Crystal record: TlPbV2F9 (C2/c)

The starting structure is that of NaPbFe2F9 (C2/c), with Fe replaced by V, and Na replaced by Tl.

Method
VASP relaxed the atoms and the lattice in PBE+U, with PBE PAW potentials (F, V_pv, Tl_d, Pb_d), a 520 eV cutoff, Gaussian smearing of 0.05 eV, U = 3.25 eV on V d and 4×4×3 k-points along the computed cell's own vectors. r2SCAN was run once at that geometry, with no U, from the same starting spins. The spins are collinear and spin–orbit coupling is left out, so no moment has an orbital part. An atom's moment is the part within a sphere round it, so the atoms' moments needn't add up to the cell's. In a test, such moments on V to Ni lay typically 0.2 to 0.4 μB from measured ordered moments. In a test, a search of spin orders like the one below ended with antiparallel spins for three in four known antiferromagnets, and with parallel ones for seven in eight ferromagnets.

Computing times, on virtual CPUs of a shared Intel Xeon server
Method | k-points | Work | Runs | Total CPU time
PBE+U (VASP) | 4×4×3 | 1 cell of 26 atoms, relaxed | 6 | 34 h
r2SCAN (VASP) | 4×4×3 | 1 cell of 26 atoms, fixed geometry | 1 | 7.5 h
A total includes any relaxation, mostly from another method's geometry, and further runs for band edges, spin states, other properties or references, whose cells and meshes can differ.

The PBE+U formation energy is against the pure elements, each relaxed by the same method but with no U on V. It includes the fitted corrections of Wang et al. (2021) that the Materials Project uses: −0.462 eV for each F and −1.700 eV for each V. In a test on known compounds, such values lay typically 0.05 eV per atom from measured enthalpies, and over 0.18 in one case of ten. It doesn't show whether the crystal is stable against other compounds.

Results
Net spin moment of the 26-atom cell: PBE+U gives 0.00 μB, r2SCAN gives 0.01 μB
Formation energy: PBE+U gives −2.927 eV/atom
Volume: PBE+U gives 15.46 Å³ per atom

In PBE+U the state given has antiparallel spins that cancel, and a gap at the computed k-points. Its spins started with sizes of 3 μB on V. The crystal was first relaxed from a start with parallel spins, and two other patterns of signs were then tried at that geometry. The lower lay 2 meV per atom of V below the first state, so it was relaxed in its turn and is the one given. The first had parallel spins, with a net moment of 8.00 μB for this cell. So small a difference leaves the true order open. The relaxation kept the symmetry of the atoms and their starting spins. Any distortions of under 0.02 Å were then averaged out.

Structure
The crystal is monoclinic (C2/c). Its 26-atom cell in POSCAR format:
TlPbV2F9
1.0
3.8595 -6.5034 -0.0522
3.8595 6.5034 -0.0522
-0.5774 0 8.0144
F V Tl Pb
18 4 2 2
Direct
0.9062 0.1968 0.4572
0.0938 0.8032 0.5428
0.8032 0.0938 0.0428
0.1968 0.9062 0.9572
0.0237 0.9763 0.25
0.9763 0.0237 0.75
0.8505 0.5077 0.3004
0.1495 0.4923 0.6996
0.4923 0.1495 0.1996
0.5077 0.8505 0.8004
0.2393 0.5552 0.3807
0.7607 0.4448 0.6193
0.4448 0.7607 0.1193
0.5552 0.2393 0.8807
0.7765 0.7149 0.9784
0.2235 0.2851 0.0216
0.2851 0.2235 0.5216
0.7149 0.7765 0.4784
0 0 0.5
0 0 0
0 0.5 0.5
0.5 0 0
0 0.5 0
0.5 0 0.5
0.5041 0.4959 0.25
0.4959 0.5041 0.75

Spin moments in μB, in the same order of atoms:
PBE+U: 0.00 0.00 0.00 0.00 0.00 0.00 0.00 0.00 0.00 0.00 0.00 0.00 0.00 0.00 0.00 0.00 0.00 0.00 1.90 −1.90 1.90 −1.90 0.00 0.00 0.00 0.00
r2SCAN: 0.00 0.00 0.00 0.00 0.00 0.00 0.00 0.00 0.00 0.00 0.00 0.00 0.00 0.00 0.00 0.00 0.00 0.00 1.89 −1.89 1.84 −1.84 0.00 0.00 0.00 0.00